Relaxed structures from a DFT study of As on Si's site in Si3N4 (P63/m)

They can include metastable forms and reference structures, such as a clean host or a free molecule. Learned potentials proposed many of the starting structures, and made any amorphous part.

A periodic cell (AsN48Si35, charge +1), relaxed in r2SCAN:
84
Lattice="3.8028 -6.5866 5.8122 -7.6055 0 5.8122 -3.8028 -6.5866 -5.8122" pbc="T T T"
N -2.777 -8.771 -2.177
N -6.196 -6.387 -2.173
N -2.424 -4.608 -2.178
N -1.04 -11.023 -0.772
Si -3.595 -9.263 -0.729
N -5.172 -8.554 -0.721
N -9.014 -6.794 -0.727
N -1.42 -6.783 -0.729
Si -6.219 -5.439 -0.719
Si -1.587 -5.055 -0.719
N -4.821 -4.415 -0.717
N -1.371 -1.971 -0.73
As -0.224 -10.489 0.725
N -7.605 -8.782 0.733
N -2.76 -8.794 0.728
N 0.011 -8.724 0.725
Si -6.013 -8.108 0.728
Si -8.985 -7.743 0.727
Si -1.416 -7.705 0.727
N -6.196 -6.385 0.73
N -2.426 -4.609 0.729
Si -4.012 -3.91 0.736
N -3.798 -2.195 0.719
Si -2.204 -1.532 0.727
Si -2.468 -12.05 2.186
Si -5.402 -11.658 2.169
N -3.811 -10.978 2.178
N -1.038 -11.023 2.223
Si -3.595 -9.262 2.183
N -5.175 -8.558 2.18
N -9.017 -6.793 2.182
N -1.417 -6.783 2.183
Si -6.214 -5.435 2.18
Si 1.375 -5.427 2.176
Si -9.17 -5.075 2.208
Si -1.593 -5.054 2.184
N -7.596 -4.391 2.177
N -4.821 -4.409 2.182
N 0 -4.388 2.181
Si -7.381 -2.675 2.179
Si 0.215 -2.672 2.179
N -1.37 -1.968 2.182
N -6.232 -11.204 3.628
Si -7.804 -10.489 3.592
N -2.775 -8.77 3.63
N 0.002 -8.781 3.612
Si -6.008 -8.102 3.632
Si 1.6 -8.11 3.629
Si -8.99 -7.742 3.635
Si -1.382 -7.738 3.632
N -6.199 -6.382 3.633
N 1.405 -6.386 3.624
N -2.43 -4.611 3.634
Si -4.014 -3.909 3.632
N -6.582 -2.173 3.631
N -3.799 -2.195 3.634
Si -2.206 -1.529 3.636
Si -5.179 -1.158 3.63
Si -0.197 -10.489 3.671
N -7.603 -8.781 3.651
Si -5.371 -11.664 5.056
N -3.795 -10.979 5.083
Si -3.581 -9.263 5.084
N -5.171 -8.564 5.082
N -1.398 -6.791 5.083
Si 1.333 -5.461 5.079
Si -6.224 -5.425 5.078
Si -1.603 -5.067 5.084
N -7.603 -4.387 5.084
N -4.825 -4.407 5.081
N -0.009 -4.391 5.09
Si -7.388 -2.671 5.084
N -6.193 -11.205 6.538
N -2.778 -8.761 6.536
Si -5.964 -8.077 6.535
Si -1.376 -7.742 6.536
N -6.196 -6.374 6.534
N 1.418 -6.386 6.538
N -2.436 -4.62 6.536
Si -4.017 -3.909 6.528
N -6.584 -2.173 6.539
N -5.17 -8.562 7.988
N -1.398 -6.792 7.989
N -4.826 -4.411 7.982

A periodic cell (AsN48Si35, charge -1), relaxed in r2SCAN:
84
Lattice="3.8028 -6.5866 5.8122 -7.6055 0 5.8122 -3.8028 -6.5866 -5.8122" pbc="T T T"
N -2.789 -8.759 -2.176
N -6.292 -6.399 -2.152
N -2.38 -4.576 -2.202
N -1.03 -11.177 -0.75
N -4.775 -4.442 -0.756
Si -3.599 -9.234 -0.714
N -5.193 -8.542 -0.73
N -9.006 -6.777 -0.724
N -1.457 -6.768 -0.735
Si -6.191 -5.428 -0.724
Si -1.588 -5.058 -0.731
N -1.377 -1.932 -0.73
As -0.149 -11.991 0.723
N -7.608 -8.769 0.726
N -2.816 -8.723 0.725
N 0.002 -8.683 0.733
Si -6.017 -8.095 0.733
Si -1.337 -7.763 0.728
Si -8.983 -7.728 0.734
N -6.185 -6.371 0.733
N -2.407 -4.572 0.72
Si -4 -3.91 0.702
N -3.817 -2.192 0.72
Si -2.233 -1.517 0.719
Si -2.517 -12.029 2.212
Si -5.421 -11.633 2.188
N -1.017 -11.186 2.206
N -3.837 -10.946 2.189
Si -3.599 -9.228 2.169
N -5.195 -8.547 2.187
N -9.001 -6.781 2.192
N -1.467 -6.768 2.185
Si -6.187 -5.427 2.186
Si 1.385 -5.426 2.169
Si -1.595 -5.061 2.176
Si -9.103 -5.039 2.195
N -7.538 -4.361 2.192
N -4.791 -4.415 2.166
N -0.003 -4.378 2.177
Si 0.208 -2.666 2.181
Si -7.391 -2.637 2.18
N -1.375 -1.933 2.175
Si -0.189 -10.521 3.562
N -7.616 -8.785 3.643
N -2.779 -8.758 3.622
N -0.019 -8.803 3.636
Si 1.567 -8.119 3.604
Si -1.379 -7.734 3.611
N -6.188 -6.373 3.636
N 1.3 -6.406 3.6
N -2.43 -4.586 3.632
Si -4.014 -3.899 3.627
N -6.585 -2.15 3.641
N -3.814 -2.189 3.614
Si -2.229 -1.517 3.635
Si -5.184 -1.139 3.634
N -6.208 -11.185 3.661
Si -7.811 -10.505 3.706
Si -6.023 -8.108 3.656
Si -8.988 -7.735 3.654
Si 1.28 -5.451 5.045
Si -5.304 -11.622 5.08
N -3.738 -10.947 5.082
Si -3.586 -9.224 5.083
N -5.162 -8.541 5.085
N -1.422 -6.778 5.078
Si -6.211 -5.418 5.092
Si -1.62 -5.053 5.084
N -7.6 -4.376 5.083
N -4.821 -4.378 5.081
N -0.039 -4.363 5.079
Si -7.4 -2.659 5.088
N -6.085 -11.168 6.543
N -2.774 -8.742 6.539
Si -6.08 -8.116 6.537
Si -1.382 -7.722 6.533
N 1.277 -6.38 6.538
N -6.116 -6.336 6.532
N -2.449 -4.609 6.544
N -6.577 -2.175 6.542
Si -4.032 -3.898 6.56
N -5.161 -8.534 7.992
N -1.418 -6.773 7.992
N -4.815 -4.398 8.031

A periodic cell (AsN48Si35, charge -3), relaxed in r2SCAN:
84
Lattice="3.8028 -6.5866 5.8122 -7.6055 0 5.8122 -3.8028 -6.5866 -5.8122" pbc="T T T"
N -2.782 -8.753 -2.183
N -6.166 -6.4 -2.193
N -2.48 -4.584 -2.225
N -8.819 -6.812 -0.755
Si -6.173 -5.424 -0.752
Si -1.635 -5.048 -0.761
N -1.061 -11.119 -0.727
Si -3.586 -9.232 -0.711
N -5.186 -8.562 -0.737
N -1.459 -6.759 -0.747
N -4.773 -4.423 -0.692
N -1.392 -1.975 -0.726
As -0.007 -12.32 0.479
N -7.573 -8.786 0.739
N -2.815 -8.696 0.709
N 0.008 -8.652 0.746
Si -1.339 -7.759 0.725
Si -8.935 -7.731 0.715
N -6.163 -6.381 0.728
N -2.41 -4.578 0.726
Si -4.004 -3.914 0.733
N -3.82 -2.198 0.749
Si -2.242 -1.508 0.716
Si -5.963 -8.118 0.757
N -3.898 -11.03 2.135
Si -2.426 -11.968 2.182
Si -5.453 -11.664 2.179
Si -3.414 -9.377 2.199
N -5.134 -8.596 2.193
N -8.98 -6.791 2.181
N -1.457 -6.757 2.188
Si -6.209 -5.437 2.18
Si 1.397 -5.417 2.172
Si -1.588 -5.057 2.173
Si -9.176 -5.041 2.175
N -7.571 -4.373 2.21
N -4.807 -4.418 2.188
N 0.004 -4.373 2.169
Si 0.224 -2.661 2.173
Si -7.399 -2.65 2.192
N -1.371 -1.965 2.156
N -1.495 -10.623 2.439
N -6.227 -11.215 3.648
Si -0.305 -10.431 3.576
N -7.602 -8.79 3.642
Si -5.984 -8.14 3.637
Si 1.567 -8.096 3.622
Si -8.969 -7.738 3.645
Si -1.396 -7.703 3.634
N -6.185 -6.389 3.633
N 1.328 -6.383 3.603
N -2.431 -4.601 3.633
Si -4.011 -3.907 3.633
N -3.788 -2.207 3.598
Si -2.203 -1.516 3.624
Si -5.157 -1.16 3.628
Si -7.819 -10.517 3.731
N -0.015 -8.732 3.705
N -2.838 -8.634 3.681
N -6.575 -2.161 3.651
N -3.734 -10.956 5.032
Si -5.319 -11.671 5.065
Si -3.599 -9.23 5.09
N -5.175 -8.554 5.108
N -1.423 -6.763 5.104
Si -6.227 -5.423 5.084
Si 1.3 -5.424 5.06
Si -1.618 -5.049 5.095
N -7.625 -4.38 5.069
N -4.839 -4.368 5.078
N -0.045 -4.356 5.063
Si -7.4 -2.659 5.09
N -6.051 -11.204 6.508
Si -6.079 -8.11 6.543
Si -1.388 -7.733 6.54
N 1.258 -6.388 6.517
N -6.1 -6.325 6.533
N -2.486 -4.646 6.533
N -6.543 -2.192 6.533
N -2.784 -8.758 6.552
Si -4.038 -3.9 6.563
N -5.161 -8.522 8.007
N -1.454 -6.806 7.996
N -4.821 -4.383 8.03

A periodic cell (AsN48Si35, charge -2, atomic moments summing to 0.6 μB), relaxed in r2SCAN:
84
Lattice="3.8028 -6.5866 5.8122 -7.6055 0 5.8122 -3.8028 -6.5866 -5.8122" pbc="T T T"
N -2.804 -8.72 -2.189
N -6.292 -6.397 -2.164
N -2.382 -4.581 -2.192
N -1.16 -10.997 -0.828
N -4.788 -4.437 -0.752
Si -3.579 -9.256 -0.722
N -5.183 -8.544 -0.738
N -9 -6.785 -0.722
N -1.446 -6.767 -0.733
Si -6.201 -5.431 -0.73
Si -1.586 -5.058 -0.728
N -1.38 -1.933 -0.731
N -7.589 -8.774 0.703
N -2.82 -8.717 0.725
Si -6.002 -8.096 0.725
Si -1.335 -7.769 0.726
Si -8.958 -7.731 0.741
N -6.178 -6.371 0.729
N -2.411 -4.577 0.722
Si -4.005 -3.912 0.698
N -3.819 -2.195 0.715
Si -2.241 -1.502 0.713
N 0.015 -8.663 0.752
As -0.028 -12.202 0.968
Si -2.522 -12.017 2.194
Si -5.443 -11.639 2.193
N -1.046 -11.15 2.214
N -3.858 -10.95 2.188
Si -3.599 -9.237 2.162
N -5.189 -8.542 2.186
N -8.896 -6.795 2.202
N -1.475 -6.769 2.187
Si -6.189 -5.43 2.187
Si 1.397 -5.413 2.175
Si -9.107 -5.061 2.201
Si -1.593 -5.06 2.177
N -7.535 -4.367 2.213
N -4.794 -4.409 2.161
N -0.003 -4.37 2.178
Si 0.208 -2.654 2.179
Si -7.39 -2.649 2.182
N -1.39 -1.95 2.165
Si -0.197 -10.523 3.564
N -7.601 -8.779 3.63
N -2.777 -8.771 3.619
N -0.016 -8.803 3.641
Si 1.568 -8.111 3.599
Si -1.38 -7.74 3.609
N -6.169 -6.37 3.64
N 1.31 -6.405 3.599
N -2.44 -4.592 3.627
Si -4.017 -3.896 3.62
N -6.583 -2.152 3.641
N -3.812 -2.187 3.606
Si -2.224 -1.514 3.631
Si -5.183 -1.138 3.634
N -6.239 -11.196 3.657
Si -7.856 -10.496 3.706
Si -6.022 -8.107 3.654
Si -8.969 -7.741 3.655
Si 1.324 -5.399 5.037
Si -5.344 -11.625 5.082
N -3.757 -10.96 5.076
Si -3.589 -9.24 5.079
N -5.155 -8.538 5.085
N -1.445 -6.787 5.073
Si -6.207 -5.414 5.092
Si -1.629 -5.061 5.083
N -7.598 -4.371 5.092
N -4.826 -4.367 5.068
N -0.067 -4.373 5.08
Si -7.399 -2.653 5.089
N -2.775 -8.756 6.537
Si -6.072 -8.105 6.538
Si -1.387 -7.728 6.527
N 1.264 -6.375 6.53
N -6.102 -6.326 6.532
N -2.459 -4.624 6.54
Si -4.029 -3.898 6.543
N -6.57 -2.167 6.541
N -6.063 -11.186 6.561
N -5.151 -8.531 7.989
N -1.43 -6.78 7.988
N -4.819 -4.378 7.991

A periodic cell (AsN48Si35, atomic moments summing to 0.7 μB), relaxed in r2SCAN:
84
Lattice="3.8028 -6.5866 5.8122 -7.6055 0 5.8122 -3.8028 -6.5866 -5.8122" pbc="T T T"
N -2.776 -8.755 -2.18
N -2.398 -4.595 -2.158
N -6.25 -6.417 -2.141
Si -3.994 -3.926 -2.077
N -1.078 -11.055 -0.965
Si -3.576 -9.276 -0.731
N -5.156 -8.56 -0.718
N -9.021 -6.786 -0.732
N -1.41 -6.782 -0.728
Si -6.215 -5.439 -0.708
Si -1.568 -5.055 -0.713
N -1.364 -1.96 -0.731
N -4.805 -4.432 -0.646
As -0.327 -10.525 0.727
N -7.597 -8.777 0.71
N -2.744 -8.796 0.726
N 0.024 -8.711 0.725
Si -6.002 -8.11 0.728
Si -8.978 -7.73 0.724
Si -1.386 -7.712 0.727
N -6.199 -6.389 0.741
N -2.401 -4.606 0.742
N -3.782 -2.19 0.738
Si -2.191 -1.505 0.727
Si -3.988 -3.91 0.769
Si -2.457 -12.051 2.224
Si -5.394 -11.657 2.161
N -3.81 -10.984 2.166
Si -3.578 -9.273 2.182
N -5.157 -8.555 2.176
N -9.015 -6.784 2.182
N -1.414 -6.787 2.185
Si -6.214 -5.437 2.185
Si 1.395 -5.429 2.164
Si -9.183 -5.057 2.193
Si -1.57 -5.06 2.189
N -7.588 -4.391 2.188
N -4.813 -4.417 2.194
N 0.018 -4.384 2.184
Si -7.376 -2.676 2.181
Si 0.223 -2.667 2.179
N -1.363 -1.961 2.185
N -1.073 -11.075 2.419
Si -7.797 -10.493 3.532
N -6.211 -11.187 3.61
N -7.595 -8.778 3.613
N -2.776 -8.759 3.631
N 0.003 -8.801 3.646
Si -5.999 -8.107 3.628
Si 1.592 -8.127 3.621
Si -8.98 -7.737 3.632
Si -1.369 -7.749 3.631
N -6.191 -6.386 3.634
N 1.362 -6.416 3.591
N -2.417 -4.613 3.631
Si -4.002 -3.917 3.627
N -6.572 -2.171 3.631
N -3.796 -2.207 3.632
Si -2.204 -1.538 3.646
Si -5.168 -1.153 3.631
Si 1.348 -5.461 5.037
Si -5.382 -11.645 5.066
N -3.786 -10.977 5.078
Si -3.576 -9.264 5.082
N -5.16 -8.558 5.079
N -1.397 -6.798 5.084
Si -6.213 -5.428 5.078
Si -1.592 -5.074 5.081
N -7.586 -4.382 5.092
N -4.813 -4.415 5.061
N -0.009 -4.399 5.081
Si -7.382 -2.664 5.084
N -6.182 -11.179 6.536
N -2.772 -8.763 6.538
Si -5.973 -8.089 6.533
Si -1.369 -7.747 6.537
N -6.181 -6.374 6.524
N 1.441 -6.358 6.535
N -2.424 -4.616 6.523
Si -4.003 -3.906 6.493
N -6.578 -2.165 6.538
N -4.809 -4.417 7.916
N -5.16 -8.563 7.986
N -1.399 -6.794 7.986

A periodic cell (AsN48Si35, charge -5), relaxed in r2SCAN:
84
Lattice="3.8028 -6.5866 5.8122 -7.6055 0 5.8122 -3.8028 -6.5866 -5.8122" pbc="T T T"
As -3.523 -6.232 -5.06
N -2.815 -8.678 -2.214
N -6.178 -6.405 -2.2
N -2.434 -4.575 -2.19
N -1.316 -10.798 -0.889
N -8.732 -6.759 -0.84
Si -6.18 -5.421 -0.766
Si -3.55 -9.283 -0.735
N -5.191 -8.575 -0.732
N -1.466 -6.782 -0.707
Si -1.618 -5.075 -0.746
N -4.77 -4.421 -0.7
N -1.397 -1.999 -0.725
N -7.668 -8.701 0.707
N -2.844 -8.7 0.725
Si -6.055 -8.1 0.721
Si -1.349 -7.786 0.74
Si -9.186 -7.544 0.732
N -6.14 -6.356 0.714
N -2.408 -4.596 0.736
Si -4 -3.914 0.724
N -3.819 -2.195 0.726
Si -2.239 -1.486 0.715
N 0.025 -8.623 0.772
Si -2.429 -11.961 2.177
Si -5.477 -11.643 2.178
N -3.902 -10.994 2.166
Si -3.565 -9.302 2.173
N -5.191 -8.566 2.171
N -1.479 -6.773 2.193
Si -6.225 -5.439 2.18
Si 1.431 -5.402 2.204
Si -9.158 -5.075 2.196
Si -1.588 -5.071 2.19
N -4.812 -4.412 2.172
N -0.001 -4.401 2.218
N -7.555 -4.349 2.221
Si 0.216 -2.681 2.17
Si -7.386 -2.645 2.193
N -1.399 -2.01 2.151
N -8.693 -6.75 2.297
N -1.331 -10.771 2.372
N -6.261 -11.203 3.647
Si -0.268 -10.478 3.56
N -2.839 -8.68 3.642
Si -6.002 -8.115 3.641
Si 1.568 -8.103 3.624
Si -1.4 -7.73 3.621
N -6.113 -6.37 3.65
N 1.367 -6.396 3.625
N -2.455 -4.618 3.629
Si -4.02 -3.901 3.615
N -3.786 -2.209 3.564
Si -2.197 -1.52 3.626
Si -5.137 -1.139 3.619
Si -7.872 -10.481 3.73
N -7.578 -8.775 3.656
N -0.018 -8.755 3.691
Si -8.937 -7.73 3.658
N -6.567 -2.151 3.653
N -3.74 -10.944 5.033
Si -5.337 -11.657 5.057
Si -3.596 -9.236 5.083
N -5.163 -8.537 5.102
N -1.466 -6.779 5.082
Si -6.198 -5.417 5.096
Si 1.363 -5.377 5.077
Si -1.648 -5.052 5.101
N -7.619 -4.413 5.06
N -4.833 -4.354 5.057
N -0.09 -4.388 5.088
Si -7.397 -2.692 5.092
N -6.043 -11.271 6.529
N -2.78 -8.748 6.541
Si -1.381 -7.725 6.525
N 1.207 -6.378 6.531
N -6.074 -6.313 6.548
N -2.511 -4.607 6.531
Si -4.072 -3.809 6.542
N -6.52 -2.384 6.532
Si -6.068 -8.094 6.551
N -5.149 -8.522 8.006
N -1.465 -6.792 7.97
N -4.803 -4.365 7.99

A periodic cell (AsN48Si35, charge -4, atomic moments summing to 0.6 μB), relaxed in r2SCAN:
84
Lattice="3.8028 -6.5866 5.8122 -7.6055 0 5.8122 -3.8028 -6.5866 -5.8122" pbc="T T T"
As -3.702 -6.016 -4.989
N -2.802 -8.704 -2.207
N -6.173 -6.403 -2.196
N -2.469 -4.569 -2.214
N -1.223 -10.891 -0.847
N -8.851 -6.793 -0.781
Si -6.181 -5.425 -0.76
Si -1.632 -5.058 -0.76
Si -3.561 -9.261 -0.726
N -5.182 -8.573 -0.747
N -1.45 -6.766 -0.743
N -4.778 -4.423 -0.706
N -1.389 -1.99 -0.734
N -7.598 -8.752 0.704
N -2.819 -8.69 0.705
Si -5.975 -8.124 0.743
Si -1.34 -7.767 0.724
Si -9.007 -7.685 0.718
N -6.15 -6.377 0.716
N -2.412 -4.585 0.724
Si -4.005 -3.915 0.719
N -3.822 -2.199 0.732
Si -2.244 -1.504 0.702
N 0.016 -8.641 0.767
N -3.901 -11.045 2.143
N -1.383 -1.987 2.141
Si -2.412 -11.981 2.165
Si -5.471 -11.657 2.178
Si -3.392 -9.399 2.191
N -5.132 -8.606 2.179
N -8.855 -6.784 2.215
N -1.462 -6.762 2.187
Si -6.211 -5.441 2.172
Si 1.419 -5.41 2.177
Si -9.171 -5.058 2.185
Si -1.586 -5.063 2.174
N -7.566 -4.371 2.211
N -4.81 -4.411 2.171
N 0.004 -4.385 2.18
Si -7.396 -2.654 2.188
Si 0.223 -2.671 2.169
N -1.517 -10.605 2.432
N -6.261 -11.223 3.647
Si -0.305 -10.434 3.56
N -7.579 -8.778 3.622
Si -5.977 -8.138 3.618
Si 1.571 -8.098 3.615
Si -8.947 -7.744 3.644
Si -1.399 -7.704 3.633
N -6.148 -6.385 3.629
N 1.359 -6.392 3.6
N -2.44 -4.606 3.624
Si -4.013 -3.903 3.615
N -6.575 -2.166 3.647
N -3.789 -2.201 3.581
Si -2.196 -1.52 3.618
Si -5.16 -1.153 3.619
Si -7.861 -10.491 3.716
N -0.016 -8.733 3.7
N -2.842 -8.635 3.679
N -3.749 -10.953 5.039
Si 1.358 -5.384 5.047
Si -5.343 -11.654 5.059
Si -3.602 -9.229 5.088
N -5.178 -8.556 5.102
N -1.442 -6.766 5.098
Si -6.212 -5.424 5.077
Si -1.625 -5.047 5.093
N -7.623 -4.397 5.06
N -4.837 -4.361 5.055
N -0.065 -4.373 5.068
Si -7.397 -2.68 5.086
N -6.075 -11.265 6.525
N -2.783 -8.76 6.547
Si -6.075 -8.102 6.541
Si -1.388 -7.731 6.531
N 1.249 -6.389 6.505
N -6.087 -6.32 6.527
N -2.496 -4.632 6.525
Si -4.047 -3.866 6.537
N -6.518 -2.282 6.528
N -5.156 -8.529 7.998
N -1.47 -6.805 7.983
N -4.813 -4.371 7.985

A periodic cell (AsN48Si35, charge -5), relaxed in r2SCAN:
84
Lattice="3.8028 -6.5866 5.8122 -7.6055 0 5.8122 -3.8028 -6.5866 -5.8122" pbc="T T T"
N -5.059 -5.446 -2.483
N -6.987 -6.7 -2.284
N -2.793 -8.671 -2.247
N -2.352 -4.539 -2.187
N -1.153 -10.913 -0.981
Si -6.076 -5.395 -0.996
Si -3.607 -9.199 -0.811
N -5.222 -8.552 -0.834
N -1.364 -6.718 -0.774
Si -1.55 -4.994 -0.765
N -9.093 -6.756 -0.725
N -1.32 -1.945 -0.746
N -4.816 -4.19 -0.571
N -2.931 -8.492 0.579
N -6.128 -6.358 0.59
N -7.598 -8.741 0.663
N -0.108 -8.709 0.749
Si -5.97 -8.08 0.675
Si -8.978 -7.675 0.697
Si -1.422 -7.661 0.684
N -2.364 -4.553 0.722
Si -2.199 -1.481 0.678
Si -3.966 -3.841 0.78
N -3.788 -2.123 0.826
As -0.925 -10.293 1.533
Si -5.413 -11.597 2.148
N -3.808 -10.99 2.112
Si -3.339 -9.314 2.105
N -5.124 -8.583 2.112
Si -6.195 -5.446 2.076
Si -9.17 -4.984 2.111
Si 0.225 -2.638 2.138
N -1.377 -1.964 2.139
Si -2.532 -12.186 2.209
N -8.977 -6.747 2.159
N -1.424 -6.75 2.171
Si -1.545 -5.042 2.166
N -4.755 -4.503 2.167
N -7.52 -4.366 2.199
N 0.044 -4.363 2.16
Si -7.357 -2.64 2.188
N -6.204 -11.151 3.601
Si -0.236 -10.552 3.641
Si -7.813 -10.483 3.61
N -7.587 -8.748 3.554
Si -5.969 -8.136 3.555
Si 1.592 -8.084 3.625
Si -8.951 -7.699 3.596
Si -1.351 -7.734 3.628
N -6.168 -6.394 3.565
N 1.391 -6.371 3.572
N -2.395 -4.628 3.614
Si -4.021 -4.04 3.622
N -3.856 -2.384 3.619
N -6.516 -2.111 3.603
Si -2.335 -1.617 3.564
Si -4.931 -1.01 3.598
N -2.834 -8.622 3.659
N 0.041 -8.703 3.8
N -3.719 -10.97 4.946
Si 1.42 -5.357 5.021
Si -7.323 -2.624 5.026
Si -5.358 -11.592 5.1
Si -3.593 -9.264 5.058
N -5.199 -8.567 5.058
N -1.418 -6.752 5.077
Si -6.224 -5.48 5.05
Si -1.567 -5.039 5.077
N -4.798 -4.501 5.071
N -7.545 -4.358 5.076
N -0.013 -4.337 5.054
N -6.026 -11.086 6.507
N -2.801 -8.734 6.517
Si -6.087 -8.218 6.525
Si -1.408 -7.709 6.52
N -6.205 -6.42 6.505
N 1.388 -6.377 6.453
N -2.418 -4.547 6.489
Si -4.003 -3.874 6.481
N -6.555 -2.156 6.517
N -1.55 -6.741 7.915
Si -6.173 -5.429 7.948
N -4.781 -4.401 7.892
N -5.171 -8.552 7.985

A periodic cell (AsN96Si71, charge +1), relaxed in r2SCAN:
168
Lattice="0 13.1731 0 11.4083 6.5866 0 -3.8028 6.5866 -11.6244" pbc="T T T"
N -2.396 8.552 -10.898
N 1.018 11 -10.899
N 3.804 10.977 -10.897
Si 5.397 11.643 -10.897
Si -2.165 11.686 -10.899
Si 2.424 12.016 -10.899
N -2.393 13.388 -10.899
N 5.217 13.379 -10.898
N 1.366 15.141 -10.9
Si -0.215 15.853 -10.9
As 7.383 15.856 -10.897
N -2.786 17.59 -10.898
N -0.002 17.569 -10.897
N 4.837 17.558 -10.897
N 7.611 17.618 -10.897
Si 1.59 18.241 -10.897
Si -1.382 18.604 -10.898
Si 6.184 18.64 -10.896
N 1.41 19.965 -10.896
N 5.178 21.734 -10.895
Si 3.592 22.434 -10.895
N -1.415 6.381 -9.442
Si -1.565 8.095 -9.413
N 0.007 8.78 -9.447
N 2.786 8.763 -9.443
Si 0.218 10.498 -9.444
N -1.374 11.198 -9.447
N 6.232 11.206 -9.444
N 2.398 12.966 -9.446
Si -2.421 14.337 -9.441
Si 5.134 14.3 -9.437
Si 2.195 14.688 -9.448
N 6.57 15.325 -9.403
N -1.02 15.353 -9.447
N 3.791 15.367 -9.449
Si 4.004 17.084 -9.439
N 2.43 17.794 -9.445
N 6.183 19.56 -9.442
Si 1.393 20.91 -9.443
Si 6.014 21.291 -9.441
N 7.606 21.959 -9.446
Si 7.818 23.676 -9.444
Si -1.384 5.428 -7.985
N -2.427 8.556 -7.986
Si 3.593 9.26 -7.988
N 1.017 10.999 -7.993
N 3.803 10.976 -7.992
Si 5.395 11.646 -7.988
Si -2.208 11.66 -7.991
Si 2.422 12.016 -7.991
N -2.395 13.38 -7.995
N 5.211 13.376 -7.987
N 1.37 15.141 -7.996
Si -0.212 15.849 -7.994
N -0.001 17.565 -7.991
N 4.822 17.573 -7.993
N 7.605 17.563 -8.008
Si 1.591 18.241 -7.989
Si 6.216 18.605 -7.989
N 1.41 19.965 -7.991
N 5.179 21.732 -7.989
N 8.623 24.171 -7.99
Si 7.409 15.855 -7.947
N -1.411 6.379 -6.534
Si 1.384 7.741 -6.537
Si -1.587 8.102 -6.525
N 0 8.781 -6.541
N 2.784 8.762 -6.538
Si 0.209 10.498 -6.54
Si 7.815 10.498 -6.537
N -1.38 11.2 -6.542
N 6.231 11.204 -6.537
N 2.394 12.966 -6.541
Si 5.178 14.326 -6.531
Si 2.208 14.689 -6.546
N -1.02 15.349 -6.544
N 6.586 15.345 -6.527
N 3.8 15.367 -6.542
Si 4.009 17.084 -6.535
N 2.427 17.79 -6.538
N 6.195 19.551 -6.541
Si 8.985 20.916 -6.54
Si 6.013 21.278 -6.537
N 7.604 21.955 -6.539
N -0.001 4.389 -5.08
Si 1.591 5.068 -5.086
Si -1.385 5.428 -5.082
N 1.408 6.791 -5.085
N 5.178 8.554 -5.085
Si 3.593 9.26 -5.086
N 1.015 10.998 -5.089
N 3.803 10.976 -5.085
N 8.623 10.994 -5.084
Si 5.393 11.653 -5.083
Si 2.42 12.014 -5.089
N 5.211 13.379 -5.082
N 1.375 15.141 -5.092
N 8.981 15.14 -5.08
Si -0.209 15.847 -5.098
Si 7.398 15.846 -5.072
N 4.819 17.582 -5.085
N 7.604 17.562 -5.09
Si 9.197 18.24 -5.087
Si 6.221 18.602 -5.086
N 9.014 19.965 -5.089
N -1.02 2.171 -3.643
N 2.424 4.614 -3.63
N 6.197 6.378 -3.634
Si 1.382 7.744 -3.635
Si 6.01 8.102 -3.633
N 0 8.782 -3.632
N 2.783 8.763 -3.633
N 7.602 8.78 -3.63
Si 0.209 10.499 -3.635
Si 7.812 10.497 -3.634
N 6.231 11.204 -3.63
N 2.392 12.967 -3.636
N 9.997 12.965 -3.628
Si 5.186 14.327 -3.629
Si 2.214 14.688 -3.646
Si 9.818 14.692 -3.627
N 6.586 15.348 -3.626
N 3.802 15.366 -3.632
Si 4.011 17.084 -3.633
N 10.032 17.79 -3.634
Si 8.98 20.914 -3.64
Si -0.197 2.683 -2.223
N -0.001 4.391 -2.163
Si 1.595 5.074 -2.182
Si 6.225 5.43 -2.182
N 1.408 6.794 -2.179
N 5.174 8.555 -2.18
Si 3.591 9.263 -2.183
N 1.017 10.999 -2.182
N 3.802 10.979 -2.178
N 8.625 10.987 -2.177
Si 5.394 11.655 -2.18
Si 2.42 12.015 -2.186
Si 10.018 12.019 -2.179
N 5.212 13.379 -2.177
N 1.376 15.143 -2.185
N 8.981 15.146 -2.176
Si 7.396 15.846 -2.176
N 4.82 17.585 -2.18
N 7.605 17.562 -2.179
Si 9.197 18.232 -2.182
N 9.014 19.962 -2.185
N 10.372 8.739 -0.767
Si 2.237 14.682 -0.758
Si 4.021 3.911 -0.729
N 2.429 4.612 -0.726
N 6.201 6.379 -0.727
Si 8.937 7.714 -0.735
Si 1.382 7.751 -0.733
Si 5.997 8.101 -0.728
N 0.001 8.787 -0.726
N 2.783 8.766 -0.728
N 7.593 8.781 -0.725
Si 0.212 10.503 -0.728
Si 7.807 10.497 -0.73
N 6.233 11.207 -0.724
N 2.388 12.967 -0.729
N 9.986 12.973 -0.727
Si 5.195 14.324 -0.725
Si 9.817 14.704 -0.725
N 6.589 15.35 -0.723
N 3.81 15.367 -0.725
N 10.034 17.792 -0.727
